Relaxed structures: Co3NiSi8

Biaxial strain was applied to Co3NiSi8 in the (001) plane. Positive strain is tensile. Indices refer to the conventional cell of the ordered crystal (Cmmm). On the cubic axes of the simpler crystal in which Co and Ni aren't told apart, (001) is of the type {110}. The atoms and the rest of the lattice relaxed, so that the only stress is the imposed one.

Co3NiSi8 (Cmmm), -0.5% biaxial strain in the (001) plane, relaxed in LDA (VASP):
{"group": "Cmmm", "cell": {"a": 7.463, "b": 10.538, "c": 3.755}, "sites": [["Co", "2b", 0, 0.5, 0], ["Co", "4f", 0.25, 0.25, 0.5], ["Ni", "2a", 0, 0, 0], ["Si", "4j", 0, 0.1272, 0.5], ["Si", "4j", 0, 0.3759, 0.5], ["Si", "8p", 0.2466, 0.3735, 0]]}

Co3NiSi8 (Cmmm), +0.5% biaxial strain in the (001) plane, relaxed in LDA (VASP):
{"group": "Cmmm", "cell": {"a": 7.538, "b": 10.644, "c": 3.723}, "sites": [["Co", "2b", 0, 0.5, 0], ["Co", "4f", 0.25, 0.25, 0.5], ["Ni", "2a", 0, 0, 0], ["Si", "4j", 0, 0.1286, 0.5], ["Si", "4j", 0, 0.3746, 0.5], ["Si", "8p", 0.2465, 0.3748, 0]]}

Co3NiSi8 (Cmmm), +1% biaxial strain in the (001) plane, relaxed in LDA (VASP):
{"group": "Cmmm", "cell": {"a": 7.576, "b": 10.697, "c": 3.707}, "sites": [["Co", "2b", 0, 0.5, 0], ["Co", "4f", 0.25, 0.25, 0.5], ["Ni", "2a", 0, 0, 0], ["Si", "4j", 0, 0.1292, 0.5], ["Si", "4j", 0, 0.374, 0.5], ["Si", "8p", 0.2465, 0.3754, 0]]}

Co3NiSi8 (Cmmm), +1% biaxial strain in the (001) plane, other dimensions held, relaxed in LDA (VASP):
{"group": "Cmmm", "cell": {"a": 7.576, "b": 10.697, "c": 3.738}, "sites": [["Co", "2b", 0, 0.5, 0], ["Co", "4f", 0.25, 0.25, 0.5], ["Ni", "2a", 0, 0, 0], ["Si", "4j", 0, 0.1287, 0.5], ["Si", "4j", 0, 0.3746, 0.5], ["Si", "8p", 0.2464, 0.3748, 0]]}
